Relaxed structures: GeCSi10

In GeCSi10, one Si atom in 30 (site 7 of 10) was replaced by B, Mg or P. All runs used one cell of 36 atoms, in which the atoms and the lattice relaxed.

GeCSi10 (P1), relaxed in r2SCAN:
36
Lattice="3.7529 7.4904 -0.0017 1.8776 -5.6193 -7.935 -5.6292 1.8716 -7.9357" pbc="T T T"
Si 0.001 0.984 -13.909
Si 0.002 4.647 -13.783
Si -3.752 -0.903 -12.577
Si 0.001 -0.904 -12.578
Ge 0.002 2.797 -12.286
Si -1.876 -0.926 -11.222
C -1.876 2.798 -11.143
C 1.878 2.798 -11.143
Si -1.877 1.18 -10.07
Si 1.877 1.18 -10.07
Si -1.876 4.429 -10.057
Si 1.877 4.429 -10.058
Si -3.753 1.017 -8.703
Si 0 1.017 -8.703
Si 3.753 1.017 -8.703
Si 0 4.58 -8.65
Si 0 -2.91 -8.649
Si -3.753 4.58 -8.65
Si 0.001 -0.908 -7.382
Si 3.754 -0.908 -7.383
Si 0.001 6.583 -7.384
Si -3.752 2.758 -7.195
Si 0.001 2.757 -7.196
Si 3.754 2.757 -7.196
Si -1.876 -0.887 -5.972
Si 1.877 -0.888 -5.973
Si -1.876 2.775 -5.846
Si 1.878 2.775 -5.847
Si 1.877 4.715 -4.643
Ge -1.876 0.926 -4.349
Ge 1.878 0.925 -4.35
Si 0 4.693 -3.287
Si 3.753 4.693 -3.287
C 0 0.927 -3.207
Si -0.001 -0.691 -2.134
Si 0 2.558 -2.121

B substituting for Si (site 7 of 10) in GeCSi10 (P1), 1 in 30, relaxed in r2SCAN:
36
Lattice="3.7265 7.4174 -0.0046 1.8507 -5.5545 -7.8945 -5.5617 1.8424 -7.8929" pbc="T T T"
Si -0.011 0.928 -13.781
Si 0.027 4.639 -13.695
Si -3.493 -0.918 -12.36
Si -0.205 -0.89 -12.352
Ge 0 2.768 -12.236
B -1.854 -0.921 -11.162
C -1.844 2.677 -11.089
C 1.869 2.869 -11.103
Si -1.859 -2.802 -10.138
Si -1.847 0.935 -10.134
Si 1.859 1.252 -10.021
Si -1.841 4.314 -10.017
Si -3.681 0.957 -8.675
Si -0.021 0.993 -8.671
Si -0.034 -2.835 -8.642
Si 3.723 1.03 -8.649
Si -3.695 4.525 -8.6
Si 0.045 4.556 -8.646
Si 0.036 -0.904 -7.326
Si 3.715 -0.888 -7.337
Si -0.017 6.488 -7.325
Si -3.695 2.699 -7.171
Si -0.009 2.753 -7.187
Si 3.724 2.788 -7.17
Si -1.852 -0.875 -5.945
Si 1.88 -0.935 -5.888
Si 1.854 2.733 -5.83
Si -1.852 2.805 -5.79
Si 1.863 4.665 -4.624
Ge -1.858 0.93 -4.34
Ge 1.87 0.894 -4.33
Si 3.768 4.605 -3.291
Si -0.034 4.683 -3.275
C 0.01 0.919 -3.201
Si 0.003 -0.701 -2.132
Si 0.006 2.546 -2.121

B substituting for Si (site 7 of 10) in GeCSi10 (P1), 1 in 30, relaxed in PBE:
36
Lattice="3.7466 7.4514 -0.004 1.8607 -5.5807 -7.9364 -5.5916 1.8501 -7.9341" pbc="T T T"
Si -0.012 0.927 -13.856
Si 0.027 4.664 -13.769
Si -3.508 -0.923 -12.421
Si -0.21 -0.894 -12.412
Ge 0.001 2.78 -12.294
B -1.864 -0.926 -11.22
C 1.879 2.885 -11.156
C -1.854 2.683 -11.141
Si -1.869 -2.811 -10.197
Si -1.857 0.933 -10.189
Si 1.869 1.261 -10.071
Si -1.85 4.327 -10.069
Si -0.036 -2.85 -8.692
Si -3.699 0.96 -8.722
Si -0.023 0.997 -8.717
Si 3.743 1.035 -8.694
Si 0.048 4.575 -8.695
Si -3.715 4.544 -8.647
Si 0.038 -0.911 -7.367
Si 3.736 -0.894 -7.378
Si -0.018 6.515 -7.365
Si -3.714 2.71 -7.208
Si -0.009 2.766 -7.226
Si 3.744 2.802 -7.207
Si -1.862 -0.881 -5.982
Si 1.891 -0.945 -5.922
Si 1.863 2.748 -5.862
Si -1.861 2.825 -5.822
Si 1.873 4.687 -4.647
Ge -1.867 0.935 -4.357
Ge 1.88 0.896 -4.347
Si 3.79 4.624 -3.308
Si -0.035 4.707 -3.291
C 0.01 0.922 -3.213
Si 0.003 -0.705 -2.142
Si 0.006 2.556 -2.132

Mg substituting for Si (site 7 of 10) in GeCSi10 (P1), 1 in 30, relaxed in r2SCAN:
36
Lattice="3.7458 7.6116 -0.0557 1.8983 -5.6655 -7.8548 -5.6208 1.9599 -7.8906" pbc="T T T"
Si 0.055 1.102 -13.867
Si 0.071 4.851 -13.657
Si 0.146 -0.787 -12.564
Si -3.821 -0.737 -12.524
Ge 0.055 2.926 -12.241
C 1.896 2.745 -11.089
C -1.86 3.057 -11.133
Mg -1.803 -0.955 -10.924
Si -1.887 1.498 -10.067
Si 1.894 1.162 -10.009
Si 1.89 4.324 -9.993
Si -1.856 4.658 -10.04
Si -3.724 1.117 -8.685
Si -0.033 1.066 -8.704
Si 0.008 -2.973 -8.551
Si 3.776 1.078 -8.634
Si -3.742 4.723 -8.627
Si 0.018 4.669 -8.617
Si -0.029 -0.889 -7.385
Si 0.039 6.753 -7.444
Si 3.774 -0.883 -7.348
Si -0.041 2.83 -7.169
Si -3.74 2.881 -7.169
Si 3.8 2.833 -7.123
Si 1.869 -0.83 -5.967
Si -1.868 -0.867 -5.929
Si -1.896 2.853 -5.772
Si 1.868 2.872 -5.843
Si 1.871 4.833 -4.662
Ge 1.853 1.008 -4.359
Ge -1.891 0.948 -4.316
Si 0.019 4.723 -3.275
Si 3.744 4.84 -3.292
C -0.01 0.956 -3.196
Si -0.01 -0.659 -2.121
Si -0.015 2.585 -2.124

Mg substituting for Si (site 7 of 10) in GeCSi10 (P1), 1 in 30, relaxed in PBE:
36
Lattice="3.771 7.6546 -0.0527 1.8992 -5.695 -7.8978 -5.6521 1.9644 -7.9365" pbc="T T T"
Si 0.048 1.11 -13.951
Si 0.065 4.869 -13.738
Si 0.14 -0.788 -12.636
Si -3.849 -0.749 -12.611
Ge 0.05 2.937 -12.294
C -1.87 3.071 -11.193
C 1.901 2.755 -11.143
Mg -1.832 -0.962 -10.975
Si 1.899 1.169 -10.058
Si -1.89 1.508 -10.122
Si -1.865 4.678 -10.097
Si 1.897 4.338 -10.046
Si -3.742 1.116 -8.739
Si -0.037 1.079 -8.744
Si 3.793 1.086 -8.683
Si -3.762 4.742 -8.682
Si 0.016 4.69 -8.665
Si 0.001 -2.991 -8.602
Si 0.045 6.785 -7.49
Si -0.035 -0.895 -7.431
Si 3.789 -0.887 -7.393
Si 3.814 2.849 -7.163
Si -3.76 2.892 -7.215
Si -0.044 2.851 -7.198
Si -1.882 -0.873 -5.967
Si 1.874 -0.831 -6.008
Si 1.876 2.89 -5.87
Si -1.916 2.866 -5.798
Si 1.884 4.863 -4.687
Ge 1.862 1.01 -4.37
Ge -1.902 0.946 -4.326
Si 0.018 4.746 -3.288
Si 3.77 4.87 -3.305
C -0.01 0.959 -3.21
Si -0.007 -0.661 -2.132
Si -0.014 2.593 -2.137

P substituting for Si (site 7 of 10) in GeCSi10 (P1), 1 in 30, relaxed in r2SCAN:
36
Lattice="3.7657 7.4936 -0.0035 1.8869 -5.6212 -7.855 -5.6505 1.8753 -7.8563" pbc="T T T"
Si -0.016 0.999 -13.757
Si 0.018 4.629 -13.645
Si -3.746 -0.91 -12.45
Si -0.011 -0.905 -12.444
Ge -0.001 2.794 -12.125
P -1.881 -0.915 -11.117
C 1.889 2.822 -11.055
C -1.89 2.785 -11.049
Si -1.885 1.196 -9.965
Si 1.892 1.21 -9.971
Si -1.895 4.42 -9.967
Si 1.885 4.412 -9.953
Si 0.015 -2.891 -8.577
Si -3.783 0.996 -8.631
Si 0.01 1.01 -8.623
Si 3.774 1.032 -8.619
Si -3.769 4.589 -8.572
Si -0.013 4.6 -8.584
Si 0.009 -0.911 -7.295
Si 3.77 -0.902 -7.318
Si -0.005 6.578 -7.296
Si -3.757 2.755 -7.141
Si -0.005 2.773 -7.134
Si 3.766 2.781 -7.122
Si -1.881 -0.878 -5.908
Si 1.905 -0.877 -5.9
Si -1.893 2.762 -5.781
Si 1.879 2.757 -5.79
Si 1.877 4.712 -4.613
Ge -1.866 0.92 -4.273
Ge 1.878 0.921 -4.272
C 0.003 0.929 -3.194
Si -0.003 4.706 -3.235
Si 3.768 4.688 -3.25
Si -0.008 -0.684 -2.127
Si 0.005 2.555 -2.112

P substituting for Si (site 7 of 10) in GeCSi10 (P1), 1 in 30, relaxed in PBE:
36
Lattice="3.7842 7.5373 -0.0033 1.8963 -5.6543 -7.8978 -5.6785 1.8861 -7.8989" pbc="T T T"
Si -0.017 1.001 -13.838
Si 0.019 4.66 -13.721
Si -3.764 -0.913 -12.517
Si -0.011 -0.908 -12.51
Ge 0 2.809 -12.188
P -1.891 -0.919 -11.173
C -1.899 2.804 -11.104
C 1.899 2.834 -11.11
Si -1.895 1.207 -10.018
Si 1.901 1.217 -10.023
Si -1.904 4.446 -10.023
Si 1.895 4.432 -10.007
Si -3.802 1.002 -8.677
Si 0.009 1.016 -8.668
Si 3.793 1.039 -8.664
Si 0.016 -2.91 -8.627
Si -3.788 4.615 -8.621
Si -0.014 4.625 -8.633
Si 3.789 -0.91 -7.363
Si 0.01 -0.919 -7.338
Si -0.005 6.614 -7.34
Si -3.775 2.772 -7.182
Si -0.005 2.791 -7.173
Si 3.785 2.799 -7.16
Si -1.89 -0.888 -5.946
Si 1.915 -0.885 -5.938
Si -1.902 2.782 -5.812
Si 1.888 2.778 -5.823
Si 1.886 4.742 -4.637
Ge -1.876 0.923 -4.293
Ge 1.888 0.926 -4.291
Si 3.786 4.718 -3.265
C 0.003 0.933 -3.206
Si -0.004 4.733 -3.249
Si -0.008 -0.687 -2.137
Si 0.006 2.567 -2.125
